Relaxed structures: GaSe

In a sheet of GaSe, every Se atom was replaced by S or Te. Each began in the structure of GaSe, and the atoms and the in-plane lattice relaxed within its symmetry.

A sheet of GaSe, relaxed in r2SCAN (VASP):
4
Lattice="3.7674 0 0 -1.8837 3.2627 0 0 0 17.8191" pbc="T T F"
Se 0 2.175 6.532
Ga 0 0 7.689
Ga 0 0 10.129
Se 0 2.175 11.286

A sheet of GaSe, relaxed in PW91 (GPAW):
4
Lattice="3.8169 0 0 -1.9084 3.3055 0 0 0 17.8191" pbc="T T F"
Se 0 2.204 6.496
Ga 0 0 7.674
Ga 0 0 10.144
Se 0 2.204 11.322

A sheet of GaSe, relaxed in rev-vdW-DF2 (CP2K):
4
Lattice="3.8034 0 0 -1.9017 3.2938 0 0 0 17.8191" pbc="T T F"
Se 0 2.196 6.494
Ga 0 0 7.686
Ga 0 0 10.132
Se 0 2.196 11.324

A sheet of GaS, relaxed in r2SCAN (VASP):
4
Lattice="3.5886 0 0 -1.7943 3.1078 0 0 0 17.597" pbc="T T F"
S 0 2.072 6.506
Ga 0 0 7.577
Ga 0 0 10.02
S 0 2.072 11.091

A sheet of GaS, relaxed in PW91 (GPAW):
4
Lattice="3.6408 0 0 -1.8204 3.153 0 0 0 17.597" pbc="T T F"
S 0 2.102 6.468
Ga 0 0 7.561
Ga 0 0 10.036
S 0 2.102 11.129

A sheet of GaS, relaxed in r2SCAN+D3(BJ) (GPAW):
4
Lattice="3.587 0 0 -1.7935 3.1064 0 0 0 17.597" pbc="T T F"
S 0 2.071 6.496
Ga 0 0 7.579
Ga 0 0 10.018
S 0 2.071 11.101

A sheet of GaS, relaxed in rev-vdW-DF2 (CP2K):
4
Lattice="3.6076 0 0 -1.8038 3.1243 0 0 0 17.597" pbc="T T F"
S 0 2.083 6.472
Ga 0 0 7.573
Ga 0 0 10.024
S 0 2.083 11.125

A sheet of GaTe, relaxed in r2SCAN (VASP):
4
Lattice="4.085 0 0 -2.0425 3.5377 0 0 0 18.1209" pbc="T T F"
Te 0 2.358 6.584
Ga 0 0 7.843
Ga 0 0 10.278
Te 0 2.358 11.537

A sheet of GaTe, relaxed in PW91 (GPAW):
4
Lattice="4.1245 0 0 -2.0622 3.5719 0 0 0 18.1209" pbc="T T F"
Te 0 2.381 6.553
Ga 0 0 7.826
Ga 0 0 10.295
Te 0 2.381 11.568

A sheet of GaTe, relaxed in r2SCAN+D3(BJ) (GPAW):
4
Lattice="4.0603 0 0 -2.0302 3.5164 0 0 0 18.1209" pbc="T T F"
Te 0 2.344 6.586
Ga 0 0 7.847
Ga 0 0 10.274
Te 0 2.344 11.535

A sheet of GaTe, relaxed in rev-vdW-DF2 (CP2K):
4
Lattice="4.1253 0 0 -2.0626 3.5726 0 0 0 18.1209" pbc="T T F"
Te 0 2.382 6.538
Ga 0 0 7.831
Ga 0 0 10.29
Te 0 2.382 11.582

A sheet of GaS, held on the lattice of GaSe, relaxed in r2SCAN (VASP):
4
Lattice="3.7673 0 0 -1.8837 3.2626 0 0 0 17.8191" pbc="T T F"
S 0 2.175 6.697
Ga 0 0 7.684
Ga 0 0 10.134
S 0 2.175 11.121

A sheet of GaS, held on the lattice of GaSe, relaxed in PW91 (GPAW):
4
Lattice="3.8168 0 0 -1.9084 3.3054 0 0 0 17.8191" pbc="T T F"
S 0 2.204 6.664
Ga 0 0 7.669
Ga 0 0 10.149
S 0 2.204 11.154

A sheet of GaS, held on the lattice of GaSe, relaxed in r2SCAN+D3(BJ) (GPAW):
4
Lattice="3.7538 0 0 -1.8769 3.2509 0 0 0 17.8191" pbc="T T F"
S 0 2.167 6.688
Ga 0 0 7.689
Ga 0 0 10.129
S 0 2.167 11.13

A sheet of GaS, held on the lattice of GaSe, relaxed in rev-vdW-DF2 (CP2K):
4
Lattice="3.8032 0 0 -1.9016 3.2937 0 0 0 17.8191" pbc="T T F"
S 0 2.196 6.672
Ga 0 0 7.681
Ga 0 0 10.137
S 0 2.196 11.146
